BeZnS2 (P-4m2)

This crystal was built from CdZnS2 (P-4m2; itself made from CdS by substitution) by replacing Cd by Be.

The geometry is from r2SCAN (VASP, 450 eV cutoff) under symmetry constraints. Single-point runs followed with the hybrid HSE06 (VASP). Values from PBEsol (Quantum ESPRESSO) and the machine-learned potential PET-OMat-S follow a separate relaxation.

Computing times, on virtual CPUs of a shared server
Method | k-points | One run
r2SCAN (VASP) | 7×7×5 | not given
r2SCAN (GPAW) | 7×7×5 | 61 s on 2 CPUs
PBEsol (Quantum ESPRESSO) | 7×7×5 | not given
SCAN (GPAW) | 7×7×5 | 67 s on 2 CPUs
HSE06 (VASP) | 4×4×3 | not given
PET-OMat-S | n/a | under 1 s on 1 CPU
One run is the wall time to compute the 4-atom cell from scratch, at fixed geometry with those k-points, plus any analysis of its bands, orbitals and charges, which differs between methods.

The formation energy's elemental references include the S8 molecule.

The crystal is tetragonal (P-4m2). Its primitive cell in extended XYZ format, in Å:
4
Lattice="3.6099 0 0 0 3.6099 0 0 0 5.1848" pbc="T T T"
S 0 1.805 3.748
S 1.805 0 1.437
Zn 0 0 0
Be 1.805 1.805 2.592

Be has 4 S at 2.14 Å; Zn has 4 S at 2.31 Å.

At 0 K, PBEsol finds no imaginary vibration at the zone centre.

Property | Method and value
Band gap (eV) | r2SCAN gives 3.53, HSE06 gives 4.13, PBEsol gives 2.93
Formation energy (eV/atom) | r2SCAN gives −1.074, PBEsol gives −0.941, PET-OMat-S gives −0.915
Volume per atom (Å³) | r2SCAN gives 16.89, PBEsol gives 16.58, PET-OMat-S gives 17.20
Bulk modulus (GPa) | PET-OMat-S gives 80
Harmonic-mean electron mass (m_e) | r2SCAN gives 0.406, PBEsol gives 0.404
Harmonic-mean hole mass (m_e) | r2SCAN gives 0.46, PBEsol gives 0.43
Highest TO phonon at Γ (cm⁻¹) | PBEsol gives 567, PET-OMat-S gives 551

In r2SCAN the gap is indirect; the valence edge is mainly S p; the conduction edge is mainly Zn p and S s. RPBE in the program GPAW disagrees on the harmonic-mean electron mass, giving 0.299 m_e.